Relaxed structures: La4Ag3Au

Hydrostatic pressure was applied to La4Ag3Au. The atoms and the lattice relaxed at each pressure.

La4Ag3Au (P4/mmm), relaxed in BEEF-vdW (VASP):
{"group": "P4/mmm", "cell": {"a": 3.86, "c": 15.305}, "sites": [["Ag", "1d", 0.5, 0.5, 0.5], ["Ag", "2h", 0.5, 0.5, 0.2496], ["Au", "1c", 0.5, 0.5, 0], ["La", "2g", 0, 0, 0.1202], ["La", "2g", 0, 0, 0.3741]]}

La4Ag3Au (P4/mmm), at 1 GPa, relaxed in r2SCAN (VASP):
{"group": "P4/mmm", "cell": {"a": 3.79, "c": 15.074}, "sites": [["Ag", "1d", 0.5, 0.5, 0.5], ["Ag", "2h", 0.5, 0.5, 0.2502], ["Au", "1c", 0.5, 0.5, 0], ["La", "2g", 0, 0, 0.1206], ["La", "2g", 0, 0, 0.3738]]}

La4Ag3Au (P4/mmm), at 1 GPa, relaxed in PBEsol (VASP):
{"group": "P4/mmm", "cell": {"a": 3.731, "c": 14.827}, "sites": [["Ag", "1d", 0.5, 0.5, 0.5], ["Ag", "2h", 0.5, 0.5, 0.2501], ["Au", "1c", 0.5, 0.5, 0], ["La", "2g", 0, 0, 0.1205], ["La", "2g", 0, 0, 0.3739]]}

La4Ag3Au (P4/mmm), at 1 GPa, relaxed in BEEF-vdW (VASP):
{"group": "P4/mmm", "cell": {"a": 3.836, "c": 15.21}, "sites": [["Ag", "1d", 0.5, 0.5, 0.5], ["Ag", "2h", 0.5, 0.5, 0.2497], ["Au", "1c", 0.5, 0.5, 0], ["La", "2g", 0, 0, 0.1204], ["La", "2g", 0, 0, 0.3742]]}

La4Ag3Au (P4/mmm), at 2 GPa, relaxed in r2SCAN (VASP):
{"group": "P4/mmm", "cell": {"a": 3.77, "c": 15.002}, "sites": [["Ag", "1d", 0.5, 0.5, 0.5], ["Ag", "2h", 0.5, 0.5, 0.2503], ["Au", "1c", 0.5, 0.5, 0], ["La", "2g", 0, 0, 0.1209], ["La", "2g", 0, 0, 0.3738]]}

La4Ag3Au (P4/mmm), at 2 GPa, relaxed in PBEsol (VASP):
{"group": "P4/mmm", "cell": {"a": 3.712, "c": 14.761}, "sites": [["Ag", "1d", 0.5, 0.5, 0.5], ["Ag", "2h", 0.5, 0.5, 0.2501], ["Au", "1c", 0.5, 0.5, 0], ["La", "2g", 0, 0, 0.1208], ["La", "2g", 0, 0, 0.3739]]}

La4Ag3Au (P4/mmm), at 2 GPa, relaxed in BEEF-vdW (VASP):
{"group": "P4/mmm", "cell": {"a": 3.814, "c": 15.126}, "sites": [["Ag", "1d", 0.5, 0.5, 0.5], ["Ag", "2h", 0.5, 0.5, 0.2498], ["Au", "1c", 0.5, 0.5, 0], ["La", "2g", 0, 0, 0.1208], ["La", "2g", 0, 0, 0.3743]]}

La4Ag3Au (P4/mmm), at 4 GPa, relaxed in r2SCAN (VASP):
{"group": "P4/mmm", "cell": {"a": 3.733, "c": 14.875}, "sites": [["Ag", "1d", 0.5, 0.5, 0.5], ["Ag", "2h", 0.5, 0.5, 0.2504], ["Au", "1c", 0.5, 0.5, 0], ["La", "2g", 0, 0, 0.1213], ["La", "2g", 0, 0, 0.374]]}

La4Ag3Au (P4/mmm), at 4 GPa, relaxed in PBEsol (VASP):
{"group": "P4/mmm", "cell": {"a": 3.675, "c": 14.648}, "sites": [["Ag", "1d", 0.5, 0.5, 0.5], ["Ag", "2h", 0.5, 0.5, 0.2502], ["Au", "1c", 0.5, 0.5, 0], ["La", "2g", 0, 0, 0.1212], ["La", "2g", 0, 0, 0.3741]]}

La4Ag3Au (P4/mmm), at 4 GPa, relaxed in BEEF-vdW (VASP):
{"group": "P4/mmm", "cell": {"a": 3.775, "c": 14.958}, "sites": [["Ag", "1d", 0.5, 0.5, 0.5], ["Ag", "2h", 0.5, 0.5, 0.25], ["Au", "1c", 0.5, 0.5, 0], ["La", "2g", 0, 0, 0.1214], ["La", "2g", 0, 0, 0.3744]]}
